Crystal record: Fe3AsO7 (R3m)

The starting structure is that of Ga3PO7 (R3m), with Ga replaced by Fe, and P replaced by As.

Method
VASP relaxed the atoms and the lattice in PBE+U, with PBE PAW potentials (O, Fe_pv, As), a 520 eV cutoff, Gaussian smearing of 0.05 eV, U = 5.3 eV on Fe d and 4×4×4 k-points along the computed cell's own vectors. r2SCAN was run once at that geometry, with no U, from the same starting spins. The spins are collinear and spin–orbit coupling is left out, so no moment has an orbital part. An atom's moment is the part within a sphere round it, so the atoms' moments needn't add up to the cell's. In a test, such moments on V to Ni lay typically 0.2 to 0.4 μB from measured ordered moments. In a test, a search of spin orders like the one below ended with antiparallel spins for three in four known antiferromagnets, and with parallel ones for seven in eight ferromagnets.

Computing times, on virtual CPUs of a shared Intel Xeon server
Method | k-points | Work | Runs | Total CPU time
PBE+U (VASP) | 4×4×4 | 1 cell of 22 atoms, relaxed | 8 | 1.9 h
r2SCAN (VASP) | 4×4×4 | 1 cell of 22 atoms, fixed geometry | 1 | 36 min
A total includes any relaxation, mostly from another method's geometry, and further runs for band edges, spin states, other properties or references, whose cells and meshes can differ.

A machine-learned potential finds that the relaxed structure, once disturbed, distorts and gains about 9 meV per atom or more. The PBE+U formation energy is against the pure elements, each relaxed by the same method but with no U on Fe. It includes the fitted corrections of Wang et al. (2021) that the Materials Project uses: −0.687 eV for each O and −2.256 eV for each Fe. In a test on known compounds, such values lay typically 0.05 eV per atom from measured enthalpies, and over 0.18 in one case of ten. It doesn't show whether the crystal is stable against other compounds.

Structure
The crystal is trigonal (R3m). Its 22-atom cell in JSON:
{"lattice_angstrom": [[0.0, 4.7578, 4.7088], [4.1204, -2.3789, 4.7088], [4.1204, 2.3789, -4.7088]], "species": ["O", "O", "O", "O", "O", "O", "O", "O", "O", "O", "O", "O", "O", "O", "Fe", "Fe", "Fe", "Fe", "Fe", "Fe", "As", "As"], "fractional": [[0.8222, 0.4757, 0.5243], [0.1766, 0.5571, 0.8234], [0.5571, 0.1766, 0.8234], [0.4757, 0.8222, 0.5243], [0.4757, 0.4757, 0.1778], [0.4392, 0.4392, 0.5608], [0.1766, 0.1766, 0.4429], [0.3222, 0.9757, 0.0243], [0.6766, 0.0571, 0.3234], [0.0571, 0.6766, 0.3234], [0.9757, 0.3222, 0.0243], [0.9757, 0.9757, 0.6778], [0.9392, 0.9392, 0.0608], [0.6766, 0.6766, 0.9429], [0.1041, 0.4871, 0.5129], [0.4871, 0.1041, 0.5129], [0.4871, 0.4871, 0.8959], [0.6041, 0.9871, 0.0129], [0.9871, 0.6041, 0.0129], [0.9871, 0.9871, 0.3959], [0.0642, 0.0642, 0.9358], [0.5642, 0.5642, 0.4358]]}

Spin moments in μB, in the same order of atoms:
PBE+U: 0.09 0.10 0.10 0.09 0.09 0.14 0.10 −0.09 −0.10 −0.10 −0.09 −0.09 −0.14 −0.10 4.26 4.26 4.26 −4.26 −4.26 −4.26 −0.04 0.04
r2SCAN: 0.12 0.12 0.12 0.12 0.12 0.16 0.12 −0.12 −0.12 −0.12 −0.12 −0.12 −0.16 −0.12 4.04 4.04 4.04 −4.04 −4.04 −4.04 −0.05 0.05

Results
Net spin moment of the 22-atom cell: PBE+U gives 0.00 μB, r2SCAN gives 0.00 μB
Formation energy: PBE+U gives −1.683 eV/atom
Volume: PBE+U gives 12.59 Å³ per atom

In PBE+U the state given has antiparallel spins that cancel, and a gap at the computed k-points. Its spins started with sizes of 5 μB on Fe. The cell was doubled to hold this order. The crystal was first relaxed from a start with parallel spins, and two other patterns of signs were then tried at that geometry. The lower lay 128 meV per atom of Fe below the first state, so it was relaxed in its turn and is the one given. The first had parallel spins, with a net moment of 30.00 μB for this cell. An order that wasn't tried may lie lower. The relaxation kept the symmetry of the atoms and their starting spins. Any distortions of under 0.02 Å were then averaged out.